Relaxed structures: Nb2O5

Biaxial strain was applied to Nb2O5 in the (001) plane. Positive strain is tensile. The atoms and the rest of the lattice relaxed, so that the only stress is the imposed one.

Nb2O5 (Pbam), -1.5% biaxial strain in the (001) plane, relaxed in PBE:
{"group": "Pbam", "cell": {"a": 5.653, "b": 11.958, "c": 3.573}, "sites": [["Nb", "4h", 0.1731, 0.8618, 0.5], ["O", "2b", 0, 0, 0.5], ["O", "4g", 0.2112, 0.3901, 0], ["O", "4h", 0.0692, 0.2355, 0.5]]}

Nb2O5 (Pbam), -0.75% biaxial strain in the (001) plane, relaxed in PBE:
{"group": "Pbam", "cell": {"a": 5.696, "b": 12.049, "c": 3.58}, "sites": [["Nb", "4h", 0.1626, 0.8603, 0.5], ["O", "2b", 0, 0, 0.5], ["O", "4g", 0.2223, 0.3868, 0], ["O", "4h", 0.0827, 0.2337, 0.5]]}

Nb2O5 (Pbam), +0.75% biaxial strain in the (001) plane, relaxed in PBE:
{"group": "Pbam", "cell": {"a": 5.782, "b": 12.231, "c": 3.597}, "sites": [["Nb", "4h", 0.139, 0.8571, 0.5], ["O", "2b", 0, 0, 0.5], ["O", "4g", 0.2481, 0.3793, 0], ["O", "4h", 0.1121, 0.2299, 0.5]]}

Nb2O5 (Pbam), +1.5% biaxial strain in the (001) plane, relaxed in PBE:
{"group": "Pbam", "cell": {"a": 5.825, "b": 12.322, "c": 3.608}, "sites": [["Nb", "4h", 0.1261, 0.8555, 0.5], ["O", "2b", 0, 0, 0.5], ["O", "4g", 0.2375, 0.8755, 0], ["O", "4h", 0.1275, 0.2281, 0.5]]}

Nb2O5 (Pbam), +1.5% biaxial strain in the (001) plane, other dimensions held, relaxed in PBE:
{"group": "Pbam", "cell": {"a": 5.825, "b": 12.322, "c": 3.587}, "sites": [["Nb", "4h", 0.1283, 0.8559, 0.5], ["O", "2b", 0, 0, 0.5], ["O", "4g", 0.2424, 0.8766, 0], ["O", "4h", 0.1248, 0.2281, 0.5]]}
